La2Ag4ZnAl (R-3m)

La2Ag4ZnAl was derived from La2Ag4InGa (R-3m; itself made from CeAg2In by substitution) by replacing In by Pb, then replacing Pb by Zn, then replacing Ga by Al.

Method
VASP relaxed the cell in LDA, with PBE PAW potentials (Al, Zn, Ag, La), a 450 eV cutoff, Gaussian smearing of 0.1 eV. A copy was also relaxed with the machine-learned potential PET-OMAD-S.

Computing times, on virtual CPUs of a shared server
Method | k-points | One run
LDA (VASP) | 8×8×8 | 3.8 min on 2 CPUs
PET-OMAD-S | n/a | under 1 s on 1 CPU
One run is the wall time to compute the 8-atom cell from scratch, at fixed geometry with those k-points, plus any analysis of its bands, orbitals and charges, which differs between methods.

A machine-learned potential finds that this structure, once disturbed, distorts and gains at least 47 meV per atom. The density of states is a broadened average over interpolated bands, and can be 20% or more from the value at the Fermi level itself.

Structure
{"space_group": "R-3m (No. 166, hexagonal axes)", "abc_angstrom": [4.991, 4.991, 23.053], "angles": [90, 90, 120], "sites": [["Al", "3a", 0, 0, 0], ["Ag", "6c", 0, 0, 0.116], ["Ag", "6c", 0, 0, 0.3795], ["Zn", "3b", 0, 0, 0.5], ["La", "6c", 0, 0, 0.2485]]}

Properties
Formation energy (eV/atom): LDA gives −0.212, PET-OMAD-S gives −0.162
Volume per atom (Å³): LDA gives 20.72, PET-OMAD-S gives 21.74
Density of states at E_F (states/eV per atom): LDA gives 0.55

It has no band gap in LDA.

Stability
At 0 K, PET-OMAD-S finds it unstable, with imaginary vibration at the zone centre (down to 26i cm⁻¹).